Relaxed structures: MgZn3O4

In MgZn3O4, every Mg atom was replaced by Ca or Cd. Each began in the structure of MgZn3O4, and the atoms and the lattice relaxed within its symmetry.

MgZn3O4 (R3m), relaxed in r2SCAN (our DFT code):
{"group": "R3m", "cell": {"a": 3.223, "c": 31.478}, "sites": [["Mg", "3a", 0, 0, 0.2493], ["O", "3a", 0, 0, 0.0626], ["O", "3a", 0, 0, 0.312], ["O", "3a", 0, 0, 0.563], ["O", "3a", 0, 0, 0.8127], ["Zn", "3a", 0, 0, 0], ["Zn", "3a", 0, 0, 0.5003], ["Zn", "3a", 0, 0, 0.75]]}

MgZn3O4 (R3m), relaxed in LDA (CP2K):
{"group": "R3m", "cell": {"a": 3.205, "c": 31.196}, "sites": [["Mg", "3a", 0, 0, 0.7509], ["O", "3a", 0, 0, 0.1873], ["O", "3a", 0, 0, 0.4373], ["O", "3a", 0, 0, 0.6875], ["O", "3a", 0, 0, 0.9372], ["Zn", "3a", 0, 0, 0.25], ["Zn", "3a", 0, 0, 0.4999], ["Zn", "3a", 0, 0, 0.9998]]}

CaZn3O4 (R3m), relaxed in LDA (CP2K):
{"group": "R3m", "cell": {"a": 3.293, "c": 32.39}, "sites": [["Ca", "3a", 0, 0, 0.25], ["O", "3a", 0, 0, 0.0652], ["O", "3a", 0, 0, 0.3194], ["O", "3a", 0, 0, 0.5549], ["O", "3a", 0, 0, 0.8102], ["Zn", "3a", 0, 0, 0.005], ["Zn", "3a", 0, 0, 0.4953], ["Zn", "3a", 0, 0, 0.75]]}

CdZn3O4 (R3m), relaxed in r2SCAN (our DFT code):
{"group": "R3m", "cell": {"a": 3.282, "c": 32.908}, "sites": [["Cd", "3a", 0, 0, 0.252], ["O", "3a", 0, 0, 0.0643], ["O", "3a", 0, 0, 0.3187], ["O", "3a", 0, 0, 0.5546], ["O", "3a", 0, 0, 0.8098], ["Zn", "3a", 0, 0, 0.0047], ["Zn", "3a", 0, 0, 0.4957], ["Zn", "3a", 0, 0, 0.7502]]}

CdZn3O4 (R3m), relaxed in PBEsol (our DFT code):
{"group": "R3m", "cell": {"a": 3.276, "c": 32.843}, "sites": [["Cd", "3a", 0, 0, 0.2521], ["O", "3a", 0, 0, 0.0642], ["O", "3a", 0, 0, 0.3187], ["O", "3a", 0, 0, 0.5547], ["O", "3a", 0, 0, 0.8098], ["Zn", "3a", 0, 0, 0.0045], ["Zn", "3a", 0, 0, 0.4958], ["Zn", "3a", 0, 0, 0.7502]]}

CdZn3O4 (R3m), relaxed in LDA (CP2K):
{"group": "R3m", "cell": {"a": 3.251, "c": 32.646}, "sites": [["Cd", "3a", 0, 0, 0.7478], ["O", "3a", 0, 0, 0.1903], ["O", "3a", 0, 0, 0.4456], ["O", "3a", 0, 0, 0.681], ["O", "3a", 0, 0, 0.9357], ["Zn", "3a", 0, 0, 0.2498], ["Zn", "3a", 0, 0, 0.5044], ["Zn", "3a", 0, 0, 0.9953]]}

CdZn3O4 (R3m), held on the lattice of MgZn3O4, relaxed in r2SCAN (our DFT code):
{"group": "R3m", "cell": {"a": 3.223, "c": 31.478}, "sites": [["Cd", "3a", 0, 0, 0.7479], ["O", "3a", 0, 0, 0.1898], ["O", "3a", 0, 0, 0.4454], ["O", "3a", 0, 0, 0.6801], ["O", "3a", 0, 0, 0.9349], ["Zn", "3a", 0, 0, 0.2506], ["Zn", "3a", 0, 0, 0.5055], ["Zn", "3a", 0, 0, 0.9958]]}

CdZn3O4 (R3m), held on the lattice of MgZn3O4, relaxed in PBEsol (our DFT code):
{"group": "R3m", "cell": {"a": 3.224, "c": 31.445}, "sites": [["Cd", "3a", 0, 0, 0.2522], ["O", "3a", 0, 0, 0.065], ["O", "3a", 0, 0, 0.3199], ["O", "3a", 0, 0, 0.5547], ["O", "3a", 0, 0, 0.8103], ["Zn", "3a", 0, 0, 0.004], ["Zn", "3a", 0, 0, 0.4945], ["Zn", "3a", 0, 0, 0.7494]]}

CdZn3O4 (R3m), held on the lattice of MgZn3O4, relaxed in LDA (CP2K):
{"group": "R3m", "cell": {"a": 3.205, "c": 31.198}, "sites": [["Cd", "3a", 0, 0, 0.2522], ["O", "3a", 0, 0, 0.0652], ["O", "3a", 0, 0, 0.3203], ["O", "3a", 0, 0, 0.5544], ["O", "3a", 0, 0, 0.8103], ["Zn", "3a", 0, 0, 0.0041], ["Zn", "3a", 0, 0, 0.4942], ["Zn", "3a", 0, 0, 0.7492]]}
